Computed properties of Co2PtPd (I4/mmm)

Co2PtPd was derived from Fe2PtPd (I4/mmm; itself made from FePd by substitution) by replacing Fe by Co.

Structure relaxed by PBE in the program VASP.

Computing times, on virtual CPUs of a shared server
Method | k-points | One run
PBE (VASP) | 13×13×13 | 2.5 min on 1 CPU
One run is the wall time to compute the 4-atom cell from scratch, at fixed geometry with those k-points, plus any analysis of its bands, orbitals and charges, which differs between methods.

The plasma energy is the unscreened one, from the bands' slopes on the Fermi surface, which was sampled on a fine grid of its own, and not on the k-mesh. It is not the plasmon's energy, which is shifted by transitions between bands. Among metals that have been measured, Drude fits to optical data mostly come within 10% of such values for simple and noble metals. They are up to about 40% lower for transition metals and their compounds, and lower still for strongly correlated ones. The mean over directions is a root mean square. Spin-orbit coupling can matter with Pt: in tests on metals with 5d elements, it lowered the plasma energy by 5% typically and 17% at most. The product ρλ of resistivity and mean free path follows from the Fermi surface alone, which was sampled on a fine grid of its own, and not on the k-mesh. It assumes one mean free path λ for all electrons, and gives neither ρ nor λ by itself. The smaller it is, the less resistivity a thin film's or wire's surfaces add. As a guide to real films it is rough: among metals that have been measured, fits to resistivity against thickness match it for some, and are larger for most, at times tenfold. Both spins are given the same λ, though in a ferromagnet they differ. The mean over directions is a harmonic one. Spin-orbit coupling can matter with Pt: in tests on W and Pt, it raised ρλ by 10 to 25%. Bulk Co2PtPd was computed with parallel spins. At its relaxed geometry under PBE, the lower of two antiparallel starts ends about 50 meV per magnetic atom higher, and no other order was tried.

Tetragonal, I4/mmm (No. 139), with a = 3.790 Å, c = 7.453 Å
Co 4d (0, 1/2, 1/4)
Pd 2b (0, 0, 1/2)
Pt 2a (0, 0, 0)

Method | Spin moment per atom (μB) | Volume per atom (Å³) | Drude plasma energy (mean over directions), in eV | Resistivity times mean free path, ρλ (mean over directions), in 10⁻¹⁶ Ω m²
PBE | 1.13 | 13.38 | 6.18 | 6.88

It has no band gap in PBE, and the states at the Fermi level are mainly Co d.